Relaxed structures: MoReS2Se2

Biaxial strain was applied to MoReS2Se2 in the (100) plane. Positive strain is tensile. Indices refer to the conventional cell of the ordered crystal (Cm). On the hexagonal axes of the simpler crystal in which Mo and Re aren't told apart, (100) is of the type {0001}. The atoms and the rest of the lattice relaxed, so that the only stress is the imposed one.

MoReS2Se2 (Cm), -0.8% biaxial strain in the (100) plane, relaxed in PBE+D3(BJ) (VASP):
{"group": "Cm", "cell": {"a": 12.57, "b": 3.146, "c": 5.51, "beta": 98.6}, "sites": [["Mo", "2a", 0.0059, 0.5, 0.4833], ["Re", "2a", 0.0068, 0, 0.0221], ["S", "2a", 0.1249, 0.5, 0.8748], ["S", "2a", 0.1355, 0, 0.381], ["Se", "2a", 0.3598, 0.5, 0.2858], ["Se", "2a", 0.3692, 0, 0.787]]}

MoReS2Se2 (Cm), +0.8% biaxial strain in the (100) plane, relaxed in PBE+D3(BJ) (VASP):
{"group": "Cm", "cell": {"a": 12.429, "b": 3.197, "c": 5.599, "beta": 98.78}, "sites": [["Mo", "2a", 0.0058, 0.5, 0.4821], ["Re", "2a", 0.0066, 0, 0.0229], ["S", "2a", 0.1241, 0.5, 0.8746], ["S", "2a", 0.1353, 0, 0.3803], ["Se", "2a", 0.3601, 0.5, 0.2862], ["Se", "2a", 0.3701, 0, 0.7879]]}

MoReS2Se2 (Cm), +1.6% biaxial strain in the (100) plane, relaxed in PBE+D3(BJ) (VASP):
{"group": "Cm", "cell": {"a": 12.354, "b": 3.222, "c": 5.643, "beta": 98.89}, "sites": [["Mo", "2a", 0.0057, 0.5, 0.4821], ["Re", "2a", 0.0066, 0, 0.0228], ["S", "2a", 0.1238, 0.5, 0.8748], ["S", "2a", 0.135, 0, 0.3798], ["Se", "2a", 0.3604, 0.5, 0.2863], ["Se", "2a", 0.3704, 0, 0.7883]]}

MoReS2Se2 (Cm), +1.6% biaxial strain in the (100) plane, other dimensions held, relaxed in PBE+D3(BJ) (VASP):
{"group": "Cm", "cell": {"a": 12.505, "b": 3.222, "c": 5.643, "beta": 98.81}, "sites": [["Mo", "2a", 0.0057, 0.5, 0.4818], ["Re", "2a", 0.0065, 0, 0.0231], ["S", "2a", 0.1224, 0.5, 0.8745], ["S", "2a", 0.1337, 0, 0.3795], ["Se", "2a", 0.3618, 0.5, 0.2866], ["Se", "2a", 0.3719, 0, 0.7886]]}
